Relaxed structures: YVSe4

In YVSe4, a fraction x of the Y atoms was replaced by Lu. Every composition used one cell of 12 atoms with 2 of these sites, and the atoms and the lattice relaxed.

YVSe4 (I41/a), relaxed in LDA (GPAW):
{"group": "I4_1/a", "origin": 2, "cell": {"a": 6.289, "c": 14.249}, "sites": [["Se", "16f", 0.1432, 0.4743, 0.2945], ["V", "4b", 0, 0.25, 0.625], ["Y", "4a", 0, 0.25, 0.125]]}

YVSe4 (I41/a), relaxed in r2SCAN-L (VASP):
{"group": "I4_1/a", "origin": 2, "cell": {"a": 6.428, "c": 14.601}, "sites": [["Se", "16f", 0.146, 0.478, 0.7955], ["V", "4a", 0, 0.25, 0.125], ["Y", "4b", 0, 0.25, 0.625]]}

YLuV2Se8 (I-4), relaxed in PBEsol (our DFT code):
{"group": "I-4", "cell": {"a": 6.323, "c": 14.306}, "sites": [["Lu", "2d", 0, 0.5, 0.75], ["Se", "8g", 0.1437, 0.7256, 0.5821], ["Se", "8g", 0.1468, 0.2205, 0.1715], ["V", "2b", 0, 0, 0.5], ["V", "2c", 0, 0.5, 0.25], ["Y", "2a", 0, 0, 0]]}

YLuV2Se8 (I-4), relaxed in LDA (GPAW):
{"group": "I-4", "cell": {"a": 6.263, "c": 14.135}, "sites": [["Lu", "2d", 0, 0.5, 0.75], ["Se", "8g", 0.1438, 0.7253, 0.5825], ["Se", "8g", 0.147, 0.2201, 0.1713], ["V", "2b", 0, 0, 0.5], ["V", "2c", 0, 0.5, 0.25], ["Y", "2a", 0, 0, 0]]}

YLuV2Se8 (I-4), relaxed in r2SCAN-L (VASP):
{"group": "I-4", "cell": {"a": 6.402, "c": 14.511}, "sites": [["Lu", "2d", 0, 0.5, 0.75], ["Se", "8g", 0.1463, 0.7281, 0.5808], ["Se", "8g", 0.1494, 0.2246, 0.172], ["V", "2b", 0, 0, 0.5], ["V", "2c", 0, 0.5, 0.25], ["Y", "2a", 0, 0, 0]]}

LuVSe4 (I41/a), relaxed in PBEsol (our DFT code):
{"group": "I4_1/a", "origin": 2, "cell": {"a": 6.3, "c": 14.183}, "sites": [["Lu", "4a", 0, 0.25, 0.125], ["Se", "16f", 0.1475, 0.4716, 0.2946], ["V", "4b", 0, 0.25, 0.625]]}

LuVSe4 (I41/a), relaxed in r2SCAN (our DFT code):
{"group": "I4_1/a", "origin": 2, "cell": {"a": 6.364, "c": 14.429}, "sites": [["Lu", "4a", 0, 0.25, 0.125], ["Se", "16f", 0.149, 0.4748, 0.2959], ["V", "4b", 0, 0.25, 0.625]]}

LuVSe4 (I41/a), relaxed in LDA (GPAW):
{"group": "I4_1/a", "origin": 2, "cell": {"a": 6.241, "c": 14.006}, "sites": [["Lu", "4a", 0, 0.25, 0.125], ["Se", "16f", 0.1478, 0.4713, 0.2943], ["V", "4b", 0, 0.25, 0.625]]}

LuVSe4 (I41/a), relaxed in r2SCAN-L (VASP):
{"group": "I4_1/a", "origin": 2, "cell": {"a": 6.377, "c": 14.419}, "sites": [["Lu", "4a", 0, 0.25, 0.125], ["Se", "16f", 0.1497, 0.4748, 0.2956], ["V", "4b", 0, 0.25, 0.625]]}
